Relaxed structures: Au2Ag7

Films of Au2Ag7 with (10-10) faces were cut to different thicknesses. Each has the bulk's composition, and bare surfaces. The in-plane lattice was held at the bulk's, and all atoms relaxed.

The (10-10) surface of Au2Ag7 (P-62m), 6.9 Å film, relaxed in r2SCAN:
9
Lattice="2.8418 0 0 0 8.0031 0 0 0 17.9162" pbc="T T F"
Ag 0 2.563 6.574
Au 1.421 0.004 6.664
Ag 1.421 5.183 6.772
Ag 1.421 1.577 8.958
Ag 0 4.061 8.958
Ag 0 6.871 8.958
Ag 1.421 5.183 11.144
Au 1.421 0.004 11.252
Ag 0 2.563 11.343

The (10-10) surface of Au2Ag7 (P-62m), 6.9 Å film, relaxed in PBEsol:
9
Lattice="2.8079 0 0 0 7.9067 0 0 0 17.9162" pbc="T T F"
Ag 0 2.528 6.605
Au 1.404 0.006 6.688
Ag 1.404 5.129 6.809
Ag 1.404 1.551 8.958
Ag 0 4.008 8.958
Ag 0 6.789 8.958
Ag 1.404 5.129 11.107
Au 1.404 0.006 11.228
Ag 0 2.528 11.311

The (10-10) surface of Au2Ag7 (P-62m), 13.7 Å film, relaxed in r2SCAN:
18
Lattice="2.8418 0 0 0 8.0031 0 0 0 24.772" pbc="T T F"
Ag 0 2.55 6.548
Au 1.421 0.008 6.629
Ag 1.421 5.183 6.745
Ag 0 4.036 8.916
Ag 0 6.868 8.899
Ag 1.421 1.568 8.964
Ag 1.421 5.227 11.048
Au 1.421 7.994 11.229
Ag 0 2.581 11.394
Ag 0 6.582 13.378
Au 1.421 3.993 13.543
Ag 1.421 1.225 13.724
Ag 1.421 5.57 15.808
Ag 0 0.035 15.856
Ag 0 2.866 15.873
Ag 1.421 1.181 18.027
Au 1.421 4.009 18.143
Ag 0 6.551 18.224

The (10-10) surface of Au2Ag7 (P-62m), 13.7 Å film, relaxed in PBEsol:
18
Lattice="2.8079 0 0 0 7.9067 0 0 0 24.772" pbc="T T F"
Ag 0 2.52 6.617
Au 1.404 0.009 6.684
Ag 1.404 5.126 6.819
Ag 0 6.791 8.934
Ag 1.404 1.547 8.996
Ag 0 3.988 8.963
Ag 1.404 5.16 11.07
Au 1.404 7.895 11.235
Ag 0 2.544 11.409
Ag 0 6.497 13.364
Au 1.404 3.942 13.537
Ag 1.404 1.207 13.702
Ag 0 0.034 15.809
Ag 0 2.838 15.838
Ag 1.404 5.5 15.776
Ag 1.404 1.173 17.953
Au 1.404 3.963 18.088
Ag 0 6.473 18.155

The (10-10) surface of Au2Ag7 (P-62m), 20.6 Å film, relaxed in r2SCAN:
27
Lattice="2.8418 0 0 0 8.0031 0 0 0 31.6278" pbc="T T F"
Ag 0 2.543 6.507
Au 1.421 0.005 6.585
Ag 1.421 5.186 6.71
Ag 1.421 1.563 8.924
Ag 0 4.028 8.876
Ag 0 6.858 8.859
Ag 1.421 5.227 11
Au 1.421 7.992 11.19
Ag 0 2.575 11.363
Ag 0 6.573 13.334
Au 1.421 4.009 13.506
Ag 1.421 1.229 13.682
Ag 0 0.019 15.814
Ag 0 2.875 15.814
Ag 1.421 5.571 15.814
Ag 1.421 1.229 17.946
Au 1.421 4.009 18.122
Ag 0 6.573 18.294
Ag 0 2.575 20.265
Au 1.421 7.992 20.438
Ag 1.421 5.227 20.628
Ag 1.421 1.563 22.704
Ag 0 4.028 22.752
Ag 0 6.858 22.769
Ag 1.421 5.186 24.918
Au 1.421 0.005 25.043
Ag 0 2.543 25.121

The (10-10) surface of Au2Ag7 (P-62m), 20.6 Å film, relaxed in PBEsol:
27
Lattice="2.8079 0 0 0 7.9067 0 0 0 31.6278" pbc="T T F"
Ag 0 2.517 6.624
Au 1.404 0.011 6.694
Ag 1.404 5.132 6.836
Ag 0 6.783 8.943
Ag 1.404 1.545 9.005
Ag 0 3.981 8.971
Ag 1.404 5.165 11.068
Au 1.404 7.897 11.245
Ag 0 2.54 11.423
Ag 0 6.488 13.361
Au 1.404 3.954 13.537
Ag 1.404 1.209 13.71
Ag 0 0.012 15.814
Ag 0 2.835 15.814
Ag 1.404 5.498 15.814
Ag 1.404 1.209 17.918
Au 1.404 3.954 18.091
Ag 0 6.488 18.267
Ag 0 2.54 20.205
Au 1.404 7.897 20.382
Ag 1.404 5.165 20.56
Ag 1.404 1.545 22.623
Ag 0 3.981 22.657
Ag 0 6.783 22.685
Ag 1.404 5.132 24.792
Au 1.404 0.011 24.934
Ag 0 2.517 25.004
